Computed properties of HfAu2Mg (P4/mmm)

HfAu2Mg was derived from HfAu2In (P4/mmm) by replacing In by Mg.

Structure relaxed by r2SCAN in our DFT code. Relaxed separately: the hybrid HSE06 (our DFT code).

Computing times, on virtual CPUs of a shared AMD EPYC server
Method | k-points | One run
r2SCAN (our DFT code) | 12×12×5 | 44 s on 1 CPU
r2SCAN (VASP) | 12×12×5 | not given
r2SCAN-L (VASP) | 12×12×5 | not given
r2SCAN+SOC (our DFT code) | 12×12×5 | 82 s on 1 CPU
HSE06 (our DFT code) | 10×10×4 | 38 s on 4 CPUs
One run is the wall time to compute the 4-atom cell from scratch, at fixed geometry with those k-points, plus any analysis of its bands, orbitals and charges, which differs between methods.

The plasma energy is the unscreened one, from the bands' slopes on the Fermi surface, which was sampled on a fine grid of its own, and not on the k-mesh. It is not the plasmon's energy, which is shifted by transitions between bands. Among metals that have been measured, Drude fits to optical data mostly come within 10% of such values for simple and noble metals. They are up to about 40% lower for transition metals and their compounds, and lower still for strongly correlated ones. The mean over directions is a root mean square. Spin-orbit coupling can matter with Au and Hf: in tests on metals with 5d elements, it lowered the plasma energy by 5% typically and 17% at most. The product ρλ of resistivity and mean free path follows from the Fermi surface alone, which was sampled on a fine grid of its own, and not on the k-mesh. It assumes one mean free path λ for all electrons, and gives neither ρ nor λ by itself. The smaller it is, the less resistivity a thin film's or wire's surfaces add. As a guide to real films it is rough: among metals that have been measured, fits to resistivity against thickness match it for some, and are larger for most, at times tenfold. The mean over directions is a harmonic one. Spin-orbit coupling can matter with Au and Hf: in tests on W and Pt, it raised ρλ by 10 to 25%. HSE06 tends to make a metal's bands too wide and its moments too large, so a GGA is often nearer to measurement.

data_HfAu2Mg
_symmetry_space_group_name_H-M 'P4/mmm'
_symmetry_Int_Tables_number 123
_cell_length_a 3.224
_cell_length_b 3.224
_cell_length_c 7.098
_cell_angle_alpha 90
_cell_angle_beta 90
_cell_angle_gamma 90
loop_
_atom_site_label
_atom_site_fract_x
_atom_site_fract_y
_atom_site_fract_z
Mg1 0.5 0.5 0.5
Hf1 0.5 0.5 0
Au1 0 0 0.2559

At 0 K, HSE06 finds no imaginary vibration at the zone centre.

Property | Method and value
Formation energy (eV/atom) | r2SCAN gives −0.539, HSE06 gives −0.507
Volume per atom (Å³) | r2SCAN gives 18.44, HSE06 gives 18.63
Drude plasma energy (mean over directions), in eV | r2SCAN gives 6.18
Resistivity times mean free path, ρλ (mean over directions), in 10⁻¹⁶ Ω m² | r2SCAN gives 9.56

It has no band gap in r2SCAN. It has none in HSE06 either.